Tetragonal CoPt3 from first principles

This crystal was modelled from IrPt3 (P4/nmm) by replacing Ir by Co.

Structure relaxed by PBEsol in the program VASP. Also run on that structure: r2SCAN (VASP). Relaxed separately: the machine-learned potential PET-OMat-S.

Computing times, on virtual CPUs of a shared Intel Xeon server
Method | k-points | One run
PBEsol (VASP) | 14×14×3 | not given
r2SCAN (VASP) | 14×14×3 | not given
r2SCAN-L (VASP) | 14×14×3 | not given
PET-OMat-S | n/a | under 1 s on 1 CPU
PBEsol+DMFT (w2dynamics) | 14×14×2 | 9.9 min on 8 CPUs
One run is the wall time to compute the 8-atom cell from scratch, at fixed geometry with those k-points, plus any analysis of its bands, orbitals and charges, which differs between methods. DMFT's k-points and times are for primitive cells, which can have fewer atoms, and one run covers its bands and all the iterations of its loop.

The density of states is a broadened average over interpolated bands, and can be 20% or more from the value at the Fermi level itself. Bulk CoPt3 was computed with parallel spins. At its relaxed geometry under PBEsol, the lower of two antiparallel starts ends within 15 meV per magnetic atom, so the true order is left open.

The crystal is tetragonal (P4/nmm). Its primitive cell in POSCAR format:
CoPt3
1.0
2.7134 0 0
0 2.7134 0
0 0 15.1652
Co Pt
2 6
Direct
0.5 0 0.0494
0 0.5 0.9506
0.5 0 0.3007
0 0.5 0.6993
0.5 0 0.5662
0 0.5 0.4338
0.5 0 0.834
0 0.5 0.166

At 0 K, PET-OMat-S finds no imaginary vibration at the zone centre.

Formation energy (eV/atom): PBEsol gives −0.013, PET-OMat-S gives −0.025
Spin moment per atom (μB): PBEsol gives 0.53, r2SCAN gives 0.70
Volume per atom (Å³): PBEsol gives 13.96, PET-OMat-S gives 14.50
Bulk modulus (GPa): PET-OMat-S gives 221
Density of states at E_F (states/eV per atom): PBEsol gives 1.37, r2SCAN gives 1.21

It has no band gap in PBEsol, and the states at the Fermi level are mainly Pt d and Co d. Dynamical mean-field theory (PBEsol+DMFT in w2dynamics; U = 7.3 eV and J = 0.88 eV on Co d) describes the paramagnet at 600 K. Such results depend on U and J. The paramagnet is a metal whose quasiparticles are damped, so its mass enhancement is rough. It has a mass enhancement of 2.5 and unscreened d moments of up to 1.3 μB.

The measured saturation moment per atom is 0.6 μB (Wiekhorst et al., 2003; on samples of about this composition whose sites are disordered; it includes the orbital moment), while PBEsol gives 0.53 μB.